Crystal record: Sn2TeSe4S2 (C2)

This crystal was built from Sn2TeS6 (P-31m) by replacing 66.7% of the S by Se in an ordered pattern.

The geometry is from r2SCAN+D3(BJ) (our DFT code, 500 eV cutoff) under symmetry constraints. Values from the hybrid HSE06+D3(BJ) (our DFT code) and rVV10 (our DFT code) follow a separate relaxation.

Computing times, on virtual CPUs of a shared AMD EPYC server
Method | k-points | One run
r2SCAN+D3(BJ) (our DFT code) | 4×4×4 | 70 s on 1 CPU
r2SCAN+D3(BJ) (VASP) | 4×4×4 | not given
rVV10 (our DFT code) | 4×4×4 | 52 s on 1 CPU
MS0 (VASP) | 4×4×4 | not given
SCAN (GPAW) | 4×4×4 | not given
HSE06+D3(BJ) (our DFT code) | 3×3×3 | 1.9 min on 1 CPU
One run is the wall time to compute the 9-atom cell from scratch, at fixed geometry with those k-points, plus any analysis of its bands, orbitals and charges, which differs between methods. Semilocal runs correct the energies, forces and stresses of HSE06+D3(BJ) (our DFT code) for a coarse k-mesh, and a single run's time leaves them out.

Spin-orbit coupling is left out of the properties listed below, though the crystal holds Te. The formation energy's elemental references include the S8 molecule. HSE06+D3(BJ) (our DFT code): In tests on layered crystals, this functional made a layer's own lattice about 1% too small, and put the layers about 3% too close. The HSE06+D3(BJ) k-mesh is coarse, which can put its gap about 0.05 eV off.

The crystal is monoclinic (C2). Its primitive cell in fractional coordinates:
a, b, c = 6.604, 6.589, 6.189 Å; α, β, γ = 89.12°, 90.44°, 119.93°
Se 0.3445 0.9975 0.261
Se 0 0.3424 0.2615
Se 0 0.6576 0.7385
Se 0.3445 0.347 0.739
S 0.6561 0.0026 0.7649
S 0.6561 0.6535 0.2351
Sn 0.3391 0.6696 0
Sn 0.6665 0.3333 0
Te 0.9933 0.9966 0

At 0 K, r2SCAN+D3(BJ) finds no imaginary vibration at the zone centre. Its r2SCAN+D3(BJ) energy of mixing from Sn2TeS6 and Sn2TeSe6 in the P-31m structure is +3 meV/atom.

Property | r2SCAN+D3(BJ) | HSE06+D3(BJ) | rVV10
Band gap (eV) | 0.62 | 0.63 | 0.15
Formation energy (eV/atom) | −0.318 | −0.315 | −0.238
Volume per atom (Å³) | 25.93 | 24.24 | 26.61
Bulk modulus (GPa) | n/a | 38 | 32
Harmonic-mean electron mass (m_e) | 0.481 | 0.400 | n/a
Harmonic-mean hole mass (m_e) | n/a | 0.46 | n/a

In r2SCAN+D3(BJ) the gap is indirect; the valence edge is mainly Se p and S p; the conduction edge is mainly Se p and Sn s. The hybrid MN12-SX in the program VASP has no result, as it failed a test of convergence. The cohesive energies that follow leave out zero-point motion and spin-orbit coupling. Auxiliary-field quantum Monte Carlo (AFQMC, in our DFT code with VASP) gives a cohesive energy of 3.09 ± 0.07 eV/atom at the r2SCAN+D3(BJ) geometry, while PBEsol gives 3.43, r2SCAN gives 3.02, Hartree-Fock gives 0.97 and the RPA on Hartree-Fock's orbitals gives 2.56.